Relaxed structures: CeAu2In

In CeAu2In, every Au atom was replaced by Li, Ni or Pd. Each began in the structure of CeAu2In, and the atoms and the lattice relaxed within its symmetry.

CeAu2In (Fm-3m), spin-polarized, relaxed in PBEsol (GPAW):
{"group": "Fm-3m", "cell": {"a": 7.002}, "sites": [["Au", "8c", 0.25, 0.25, 0.25], ["Ce", "4a", 0, 0, 0], ["In", "4b", 0, 0, 0.5]]}

CeAu2In (Fm-3m), spin-polarized, relaxed in AM05 (VASP):
{"group": "Fm-3m", "cell": {"a": 6.991}, "sites": [["Au", "8c", 0.25, 0.25, 0.25], ["Ce", "4a", 0, 0, 0], ["In", "4b", 0, 0, 0.5]]}

CeAu2In (Fm-3m), spin-polarized, relaxed in optPBE-vdW (VASP):
{"group": "Fm-3m", "cell": {"a": 7.156}, "sites": [["Au", "8c", 0.25, 0.25, 0.25], ["Ce", "4a", 0, 0, 0], ["In", "4b", 0, 0, 0.5]]}

CeAu2In (Fm-3m), spin-polarized, relaxed in r2SCAN (VASP):
{"group": "Fm-3m", "cell": {"a": 7.117}, "sites": [["Au", "8c", 0.25, 0.25, 0.25], ["Ce", "4a", 0, 0, 0], ["In", "4b", 0, 0, 0.5]]}

CeLi2In (Fm-3m), spin-polarized, relaxed in PBEsol (GPAW):
{"group": "Fm-3m", "cell": {"a": 6.913}, "sites": [["Ce", "4a", 0, 0, 0], ["In", "4b", 0, 0, 0.5], ["Li", "8c", 0.25, 0.25, 0.25]]}

CeLi2In (Fm-3m), spin-polarized, relaxed in AM05 (VASP):
{"group": "Fm-3m", "cell": {"a": 6.935}, "sites": [["Ce", "4a", 0, 0, 0], ["In", "4b", 0, 0, 0.5], ["Li", "8c", 0.25, 0.25, 0.25]]}

CeLi2In (Fm-3m), spin-polarized, relaxed in optPBE-vdW (VASP):
{"group": "Fm-3m", "cell": {"a": 7.025}, "sites": [["Ce", "4a", 0, 0, 0], ["In", "4b", 0, 0, 0.5], ["Li", "8c", 0.25, 0.25, 0.25]]}

CeLi2In (Fm-3m), spin-polarized, relaxed in r2SCAN (VASP):
{"group": "Fm-3m", "cell": {"a": 7.009}, "sites": [["Ce", "4a", 0, 0, 0], ["In", "4b", 0, 0, 0.5], ["Li", "8c", 0.25, 0.25, 0.25]]}

CeNi2In (Fm-3m), unstable to distortion according to a learned potential, relaxed in AM05 (VASP):
{"group": "Fm-3m", "cell": {"a": 6.488}, "sites": [["Ce", "4a", 0, 0, 0], ["In", "4b", 0, 0, 0.5], ["Ni", "8c", 0.25, 0.25, 0.25]]}

CeNi2In (Fm-3m), unstable to distortion according to a learned potential, relaxed in optPBE-vdW (VASP):
{"group": "Fm-3m", "cell": {"a": 6.633}, "sites": [["Ce", "4a", 0, 0, 0], ["In", "4b", 0, 0, 0.5], ["Ni", "8c", 0.25, 0.25, 0.25]]}

CeNi2In (Fm-3m), unstable to distortion according to a learned potential, relaxed in r2SCAN (VASP):
{"group": "Fm-3m", "cell": {"a": 6.543}, "sites": [["Ce", "4a", 0, 0, 0], ["In", "4b", 0, 0, 0.5], ["Ni", "8c", 0.25, 0.25, 0.25]]}

CePd2In (Fm-3m), spin-polarized, unstable to distortion according to a learned potential, relaxed in AM05 (VASP):
{"group": "Fm-3m", "cell": {"a": 6.798}, "sites": [["Ce", "4a", 0, 0, 0], ["In", "4b", 0, 0, 0.5], ["Pd", "8c", 0.25, 0.25, 0.25]]}

CePd2In (Fm-3m), spin-polarized, unstable to distortion according to a learned potential, relaxed in optPBE-vdW (VASP):
{"group": "Fm-3m", "cell": {"a": 6.952}, "sites": [["Ce", "4a", 0, 0, 0], ["In", "4b", 0, 0, 0.5], ["Pd", "8c", 0.25, 0.25, 0.25]]}

CeNi2In (Fm-3m), held on the lattice of CeAu2In, spin-polarized, relaxed in PBEsol (GPAW):
{"group": "Fm-3m", "cell": {"a": 7.002}, "sites": [["Ce", "4a", 0, 0, 0], ["In", "4b", 0, 0, 0.5], ["Ni", "8c", 0.25, 0.25, 0.25]]}

CeNi2In (Fm-3m), held on the lattice of CeAu2In, spin-polarized, relaxed in optPBE-vdW (VASP):
{"group": "Fm-3m", "cell": {"a": 7.169}, "sites": [["Ce", "4a", 0, 0, 0], ["In", "4b", 0, 0, 0.5], ["Ni", "8c", 0.25, 0.25, 0.25]]}
